Relaxed structures: Rb2OsF2Cl4

One point defect at a time was put into Rb2OsF2Cl4: F vacancy; Rb vacancy; F interstitial. The perfect cell has 36 atoms. Its lattice was held, and the atoms relaxed.

Rb2OsF2Cl4 (C2/m), spin-polarized, relaxed in r2SCAN:
{"group": "C2/m", "cell": {"a": 11.233, "b": 7.036, "c": 5.654, "beta": 100.96}, "sites": [["Cl", "8j", 0.0937, 0.2391, 0.8081], ["F", "4i", 0.1369, 0, 0.26], ["Os", "2a", 0, 0, 0], ["Rb", "4i", 0.1675, 0.5, 0.3204]]}

Rb2OsF2Cl4 (C2/m), spin-polarized, relaxed in PBEsol:
{"group": "C2/m", "cell": {"a": 11.125, "b": 7.003, "c": 5.661, "beta": 101.54}, "sites": [["Cl", "8j", 0.0922, 0.2386, 0.8089], ["F", "4i", 0.1397, 0, 0.2602], ["Os", "2a", 0, 0, 0], ["Rb", "4i", 0.1683, 0.5, 0.3116]]}

Rb2OsF2Cl4 (C2/m), spin-polarized, relaxed in r2SCAN+D3(BJ):
{"group": "C2/m", "cell": {"a": 11.132, "b": 6.961, "c": 5.587, "beta": 100.66}, "sites": [["Cl", "8j", 0.095, 0.241, 0.8061], ["F", "4i", 0.1375, 0, 0.2625], ["Os", "2a", 0, 0, 0], ["Rb", "4i", 0.1666, 0.5, 0.322]]}

A neutral F vacancy in Rb2OsF2Cl4 (C2/m), 36-atom cell, spin-polarized, relaxed in r2SCAN:
35
Lattice="1.1614 7.0359 -5.5338 -1.1614 7.0359 5.5338 11.2313 0 0.1743" pbc="T T T"
Rb 8.319 7.036 -3.642
Rb 9.742 3.437 -1.634
Rb 4.215 7.036 -1.574
Rb 9.742 10.635 -1.634
F 4.359 3.517 -1.338
F 10.035 7.036 -1.341
F 4.359 10.555 -1.338
Cl 1.327 5.367 -1.114
Cl 1.327 8.705 -1.114
Cl 1.289 1.677 -1.006
Cl 1.289 12.395 -1.006
Cl 6.858 1.819 -0.932
Cl 6.902 5.16 -0.934
Cl 6.902 8.911 -0.934
Cl 6.858 12.252 -0.932
Os 0.04 7.036 -0.058
Os 5.602 3.502 0.119
Os 5.602 10.57 0.119
Cl 9.95 1.684 1.217
Cl 4.311 1.833 1.179
Cl 4.35 5.202 1.176
Cl 9.987 5.365 1.164
Cl 9.987 8.707 1.164
Cl 4.35 8.87 1.176
Cl 4.311 12.239 1.179
Cl 9.95 12.387 1.217
F 1.275 7.036 1.412
F 6.839 3.497 1.58
F 6.839 10.575 1.58
Rb 1.489 3.636 1.802
Rb 1.489 10.435 1.802
Rb 7.127 7.036 1.853
Rb 2.938 7.036 3.839
F 8.663 7.036 4.123
Os 9.95 7.036 5.572

A neutral F vacancy in Rb2OsF2Cl4 (C2/m), 36-atom cell, spin-polarized, relaxed in PBEsol:
35
Lattice="1.1848 7.0035 -5.5356 -1.1848 7.0035 5.5356 11.1241 0 0.1043" pbc="T T T"
Rb 8.261 7.003 -3.73
Rb 9.623 3.483 -1.641
Rb 9.623 10.524 -1.641
Rb 4.149 7.003 -1.534
F 4.292 3.494 -1.365
F 9.89 7.003 -1.383
F 4.292 10.513 -1.365
Cl 1.283 5.345 -1.119
Cl 1.283 8.662 -1.119
Cl 1.279 1.651 -1.011
Cl 6.799 1.816 -0.966
Cl 6.817 5.135 -0.977
Cl 6.817 8.872 -0.977
Cl 6.799 12.191 -0.966
Cl 1.279 12.356 -1.011
Os 0.031 7.003 -0.042
Os 5.552 3.482 0.085
Os 5.552 10.525 0.085
Cl 9.888 1.653 1.123
Cl 4.279 1.82 1.138
Cl 4.323 5.17 1.149
Cl 9.905 5.343 1.132
Cl 9.905 8.664 1.132
Cl 4.323 8.837 1.149
Cl 4.279 12.187 1.138
Cl 9.888 12.354 1.123
F 1.294 7.003 1.414
F 6.806 3.474 1.537
F 6.806 10.533 1.537
Rb 7.061 7.003 1.727
Rb 1.505 3.641 1.752
Rb 1.505 10.366 1.752
Rb 2.92 7.003 3.844
F 8.497 7.003 4.076
Os 9.813 7.003 5.447

A neutral F vacancy in Rb2OsF2Cl4 (C2/m), 36-atom cell, spin-polarized, relaxed in r2SCAN+D3(BJ):
35
Lattice="1.1347 6.9611 -5.4704 -1.1347 6.9611 5.4704 11.13 0 0.2052" pbc="T T T"
Rb 8.213 6.961 -3.566
Rb 9.663 3.402 -1.595
Rb 4.176 6.961 -1.582
Rb 9.663 10.52 -1.595
F 4.315 3.478 -1.331
F 9.931 6.961 -1.306
F 4.315 10.444 -1.331
Cl 1.326 5.298 -1.109
Cl 1.326 8.624 -1.109
Cl 1.293 1.671 -0.986
Cl 1.293 12.251 -0.986
Cl 6.814 1.788 -0.915
Cl 6.856 5.121 -0.921
Cl 6.856 8.801 -0.921
Cl 6.814 12.134 -0.915
Os 0.037 6.961 -0.054
Os 5.554 3.467 0.129
Os 5.554 10.455 0.129
Cl 4.26 1.803 1.187
Cl 4.296 5.163 1.175
Cl 9.88 5.296 1.197
Cl 9.88 8.626 1.197
Cl 4.296 8.759 1.175
Cl 4.26 12.119 1.187
Cl 9.845 1.681 1.256
Cl 9.845 12.241 1.256
F 1.27 6.961 1.418
F 6.786 3.466 1.592
F 6.786 10.456 1.592
Rb 1.47 3.599 1.797
Rb 1.47 10.323 1.797
Rb 7.05 6.961 1.865
Rb 2.936 6.961 3.795
F 8.602 6.961 4.105
Os 9.88 6.961 5.56

A neutral Rb vacancy in Rb2OsF2Cl4 (C2/m), 36-atom cell, spin-polarized, relaxed in r2SCAN:
35
Lattice="1.1614 7.0359 -5.5338 -1.1614 7.0359 5.5338 11.2313 0 0.1743" pbc="T T T"
F 2.339 7.036 -4.124
Rb 8.258 7.036 -3.561
Rb 9.737 3.537 -1.634
Rb 9.737 10.535 -1.634
F 4.418 3.364 -1.4
F 4.418 10.707 -1.4
F 9.987 7.036 -1.242
Cl 1.246 1.674 -1.078
Cl 1.246 12.397 -1.078
Cl 6.947 1.801 -0.966
Cl 6.877 5.145 -0.989
Cl 6.877 8.927 -0.989
Cl 6.947 12.271 -0.966
Cl 1.248 5.366 -0.944
Cl 1.248 8.706 -0.944
Os 5.64 3.464 0.061
Os 5.64 10.607 0.061
Os 11.214 7.036 0.236
Cl 4.423 1.779 1.116
Cl 4.334 5.098 1.077
Cl 4.334 8.974 1.077
Cl 4.423 12.293 1.116
Cl 9.919 1.675 1.186
Cl 9.919 12.397 1.186
Cl 9.926 5.353 1.252
Cl 9.926 8.719 1.252
F 6.878 3.503 1.526
F 1.18 7.036 1.543
F 6.878 10.569 1.526
Rb 7.055 7.036 1.79
Rb 1.579 3.187 1.919
Rb 1.579 10.885 1.919
Rb 2.941 7.036 3.758
F 8.794 7.036 4.196
Os 10.029 7.036 5.663

A neutral Rb vacancy in Rb2OsF2Cl4 (C2/m), 36-atom cell, spin-polarized, relaxed in PBEsol:
35
Lattice="1.1848 7.0035 -5.5356 -1.1848 7.0035 5.5356 11.1241 0 0.1043" pbc="T T T"
F 2.364 7.003 -4.132
Rb 8.219 7.003 -3.644
Rb 9.635 3.522 -1.646
Rb 9.635 10.485 -1.646
F 4.358 3.334 -1.429
F 4.358 10.673 -1.429
F 9.868 7.003 -1.3
Cl 1.217 1.66 -1.079
Cl 1.217 12.347 -1.079
Cl 6.88 1.784 -1.003
Cl 6.804 5.109 -1.031
Cl 6.804 8.898 -1.031
Cl 6.88 12.223 -1.003
Cl 1.225 5.339 -0.944
Cl 1.225 8.668 -0.944
Os 5.592 3.437 0.024
Os 5.592 10.57 0.024
Os 11.106 7.003 0.17
Cl 4.3 5.059 1.041
Cl 4.3 8.948 1.041
Cl 9.825 1.663 1.116
Cl 4.393 1.762 1.085
Cl 4.393 12.245 1.085
Cl 9.825 12.344 1.116
Cl 9.841 5.331 1.191
Cl 9.841 8.676 1.191
F 6.839 3.477 1.483
F 1.191 7.003 1.539
F 6.839 10.53 1.483
Rb 6.981 7.003 1.682
Rb 1.574 3.137 1.883
Rb 1.574 10.87 1.883
Rb 2.877 7.003 3.78
F 8.649 7.003 4.134
Os 9.89 7.003 5.594

A neutral Rb vacancy in Rb2OsF2Cl4 (C2/m), 36-atom cell, spin-polarized, relaxed in r2SCAN+D3(BJ):
35
Lattice="1.1347 6.9611 -5.4704 -1.1347 6.9611 5.4704 11.13 0 0.2052" pbc="T T T"
F 2.316 6.961 -4.057
Rb 8.159 6.961 -3.494
Rb 9.653 3.507 -1.597
Rb 9.653 10.415 -1.597
F 4.359 3.333 -1.379
F 4.359 10.589 -1.379
F 9.905 6.961 -1.222
Cl 1.253 1.671 -1.073
Cl 1.253 12.251 -1.073
Cl 6.815 5.117 -0.97
Cl 1.271 5.299 -0.956
Cl 1.271 8.623 -0.956
Cl 6.815 8.805 -0.97
Cl 6.889 1.779 -0.933
Cl 6.889 12.143 -0.933
Os 0.002 6.961 0.049
Os 5.578 3.444 0.082
Os 5.578 10.478 0.082
Cl 4.361 1.766 1.143
Cl 4.273 5.084 1.083
Cl 4.273 8.838 1.083
Cl 4.361 12.156 1.143
Cl 9.821 1.671 1.215
Cl 9.821 12.251 1.215
Cl 9.842 5.281 1.27
Cl 9.842 8.641 1.27
F 6.815 3.493 1.548
F 1.197 6.961 1.534
F 6.815 10.429 1.548
Rb 6.998 6.961 1.811
Rb 1.545 3.213 1.887
Rb 1.545 10.71 1.887
Rb 2.945 6.961 3.736
F 8.728 6.961 4.166
Os 9.962 6.961 5.635

A neutral F interstitial in Rb2OsF2Cl4 (C2/m), 36-atom cell, spin-polarized, relaxed in r2SCAN:
37
Lattice="1.1614 7.0359 -5.5338 -1.1614 7.0359 5.5338 11.2313 0 0.1743" pbc="T T T"
Cl 11.509 5.411 -4.062
F 2.585 7.342 -4.083
Rb 8.447 7.039 -3.546
Rb 9.676 3.51 -1.726
F 4.419 3.094 -1.417
Rb 3.882 7.349 -1.422
Rb 9.641 10.918 -1.353
Cl 1.239 1.75 -1.153
Cl 6.763 5.015 -1.164
F 9.719 6.759 -1.176
Cl 0.817 8.635 -1.088
Cl 6.975 9.004 -0.972
F 4.311 10.31 -0.983
Cl 1.485 12.458 -0.957
Cl 1.112 5.338 -0.852
Cl 7.007 1.664 -0.711
Os 0.154 0.052 0.04
Os 5.871 10.82 0.024
Os 5.6 3.375 0.065
Os 10.957 6.942 0.285
Cl 4.2 5.057 0.82
Cl 4.599 12.531 0.932
F 3.292 7.951 1.009
F 7.46 11.365 0.981
Cl 10.018 1.692 1.167
Cl 4.385 1.806 1.274
Cl 9.639 8.629 1.256
Cl 9.801 5.198 1.353
F 6.808 3.645 1.523
Rb 2.059 10.219 1.5
Rb 6.996 6.778 1.589
F 0.858 7.047 1.612
Cl 5.416 9.554 1.841
Rb 1.492 3.448 1.877
Rb 2.939 7.274 3.52
Cl 5.459 5.241 3.904
F 8.928 6.842 4.36

A neutral F interstitial in Rb2OsF2Cl4 (C2/m), 36-atom cell, spin-polarized, relaxed in PBEsol:
37
Lattice="1.1848 7.0035 -5.5356 -1.1848 7.0035 5.5356 11.1241 0 0.1043" pbc="T T T"
Os 1.338 7.089 -5.421
Cl 11.483 5.438 -4.013
F 2.631 7.385 -4.035
Rb 8.433 7.038 -3.612
Rb 9.592 3.484 -1.709
F 4.392 2.98 -1.539
Rb 3.795 7.296 -1.402
Cl 6.683 4.936 -1.262
Rb 9.512 10.961 -1.302
F 9.533 6.696 -1.169
Cl 1.196 1.752 -1.121
Cl 0.72 8.615 -1.075
Cl 6.899 8.958 -1.073
F 4.218 10.198 -0.962
Cl 1.457 12.429 -0.871
Cl 6.975 1.599 -0.81
Cl 1.043 5.356 -0.756
Os 5.843 10.783 -0.084
Os 5.56 3.289 -0.045
Os 10.777 6.957 0.273
Cl 4.121 4.927 0.661
F 7.475 11.407 0.747
Cl 4.615 12.497 0.837
F 3.526 7.777 1.106
Cl 4.375 1.739 1.182
Cl 9.928 1.73 1.151
Cl 9.434 8.613 1.202
F 6.754 3.589 1.416
Cl 9.685 5.25 1.411
Rb 6.755 6.747 1.42
Rb 2.249 10.075 1.37
F 0.845 7.18 1.62
Rb 1.5 3.412 1.85
Cl 5.518 9.603 1.811
Rb 2.843 7.216 3.569
Cl 5.253 5.136 3.679
F 8.774 6.816 4.398

A neutral F interstitial in Rb2OsF2Cl4 (C2/m), 36-atom cell, spin-polarized, relaxed in r2SCAN+D3(BJ):
37
Lattice="1.1347 6.9611 -5.4704 -1.1347 6.9611 5.4704 11.13 0 0.2052" pbc="T T T"
F 2.528 7.192 -4.039
Rb 8.308 6.953 -3.497
Rb 9.589 3.466 -1.703
Rb 3.903 7.266 -1.406
Rb 9.597 10.72 -1.418
F 4.344 3.142 -1.343
F 9.685 6.723 -1.209
Cl 1.256 1.733 -1.143
Cl 6.711 5.024 -1.1
Cl 0.891 8.542 -1.105
F 4.292 10.238 -1.026
Cl 1.464 12.289 -0.997
Cl 1.162 5.243 -0.934
Cl 6.937 8.907 -0.902
Cl 6.94 1.687 -0.677
Os 0.138 0.028 0.004
Os 5.546 3.389 0.126
Os 5.792 10.7 0.085
Os 10.918 6.841 0.261
Cl 4.18 5.078 0.935
F 3.139 7.927 0.967
Cl 4.477 12.385 0.977
F 7.332 11.195 1.146
Cl 9.91 1.66 1.181
Cl 4.329 1.804 1.311
Cl 9.717 5.092 1.271
Cl 9.639 8.538 1.264
Cl 10.181 12.269 1.407
F 6.769 3.626 1.581
F 0.88 6.843 1.589
Rb 1.904 10.167 1.559
Rb 7.022 6.734 1.683
Cl 5.243 9.384 1.826
Rb 1.477 3.432 1.86
Rb 2.949 7.197 3.483
Cl 5.522 5.256 4.015
F 8.856 6.79 4.262
